Computed properties of Mg2N2S (C2/m)

Mg2N2S was modelled from Ca2N2S (C2/c) by replacing Ca by Mg.

r2SCAN: meta-GGA DFT (VASP), gave the structure
PBEsol: plane-wave DFT (Quantum ESPRESSO), relaxed for itself
PET-OMat-S: machine-learned potential, relaxed for itself

Computing times, on virtual CPUs of a shared Intel Xeon server
Method | k-points | One run
r2SCAN (VASP) | 8×8×5 | not given
r2SCAN (GPAW) | 8×8×5 | 32 min on 8 CPUs
PBEsol (Quantum ESPRESSO) | 8×8×5 | not given
PET-OMat-S | n/a | under 1 s on 1 CPU
One run is the wall time to compute the 10-atom cell from scratch, at fixed geometry with those k-points, plus any analysis of its bands, orbitals and charges, which differs between methods.

The formation energy's elemental references include the S8 molecule. The density of states is a broadened average over interpolated bands, and can be 20% or more from the value at the Fermi level itself.

The crystal is monoclinic (C2/m). Its 10-atom cell in POSCAR format:
Mg2N2S
1.0
5.9449 -1.7264 -0.1461
5.9449 1.7264 -0.1461
-1.7701 0 6.5748
N S Mg
4 2 4
Direct
0.972 0.472 0.0666
0.028 0.528 0.9334
0.528 0.028 0.4334
0.472 0.972 0.5666
0.25 0.75 0.75
0.75 0.25 0.25
0.8769 0.3769 0.6358
0.1231 0.6231 0.3642
0.6231 0.1231 0.8642
0.3769 0.8769 0.1358

Formation energy (eV/atom): r2SCAN gives −0.745, PBEsol gives −0.673, PET-OMat-S gives −0.625
Volume per atom (Å³): r2SCAN gives 13.41, PBEsol gives 13.42, PET-OMat-S gives 13.55
Bulk modulus (GPa): PET-OMat-S gives 85
Density of states within 0.4 eV of E_F (states/eV per atom): r2SCAN gives 0.35, PBEsol gives 0.38

It has no band gap in r2SCAN, and the states at the Fermi level are mainly N p.

At 0 K, PET-OMat-S finds no imaginary vibration in a supercell of 80 atoms.